Relaxed structures: PtPdSe4

Films of PtPdSe4 with (010) faces were cut to different thicknesses. Each has the bulk's composition, and bare surfaces. Indices refer to the conventional cell of the ordered crystal (P21/c). The in-plane lattice was held at the bulk's, and all atoms relaxed.

The (010) surface of PtPdSe4 (P21/c), 5.8 Å film, relaxed in PBEsol (VASP):
12
Lattice="5.8624 0.0207 0 -0.1355 7.8096 0 0 0 17.1992" pbc="T T F"
Se 0.717 0.491 6.397
Se 2.101 4.92 6.453
Pd 2.674 7.194 7.009
Pt -0.033 4.512 7.488
Se 5.025 6.85 7.548
Se 3.698 3.418 7.663
Se 0.767 3.408 9.537
Pt 2.898 4.522 9.712
Se 2.094 6.84 9.651
Pd 5.605 7.205 10.191
Se 5.032 4.93 10.746
Se 3.648 0.501 10.802

The (010) surface of PtPdSe4 (P21/c), 8.7 Å film, relaxed in PBEsol (VASP):
18
Lattice="5.8624 0.0207 0 -0.1355 7.8096 0 0 0 20.0885" pbc="T T F"
Se 2.24 5.901 6.78
Se 1.551 1.717 6.986
Se 5.185 7.589 7.663
Se 3.807 4.273 7.778
Pt 0.106 5.282 7.757
Pd 2.876 0.027 8.158
Se 0.839 3.162 8.767
Pd 0 0 10.044
Se 3.719 1.419 9.998
Pt 2.863 3.915 10.044
Se 2.008 6.411 10.091
Se 4.888 4.669 11.321
Pd 2.851 7.804 11.931
Pt 5.621 2.548 12.332
Se 1.92 3.557 12.311
Se 0.542 0.241 12.426
Se 4.176 6.114 13.102
Se 3.487 1.93 13.309

The (010) surface of PtPdSe4 (P21/c), 11.6 Å film, relaxed in PBEsol (VASP):
24
Lattice="5.8624 0.0207 0 -0.1355 7.8096 0 0 0 22.9778" pbc="T T F"
Se 0.982 1.052 6.802
Se 2.07 5.232 6.774
Pd 2.679 7.486 7.347
Se 3.685 3.656 7.718
Se 5.077 7.16 7.688
Pt -0.04 4.806 7.784
Se 0.607 2.821 9.109
Se 2.083 6.741 9.602
Pt 2.783 3.505 9.981
Pd 5.711 7.621 10.063
Se 3.582 0.565 10.675
Se 5.009 4.145 10.765
Se 2.078 4.134 12.213
Se 0.651 0.555 12.303
Pd 2.779 7.611 12.914
Pt 5.714 3.516 12.997
Se 5.014 6.752 13.376
Se 3.539 2.831 13.869
Pt 2.891 4.817 15.194
Se 0.753 3.646 15.26
Se 2.146 7.15 15.29
Pd 5.61 7.496 15.63
Se 3.913 1.062 16.175
Se 5.001 5.243 16.204
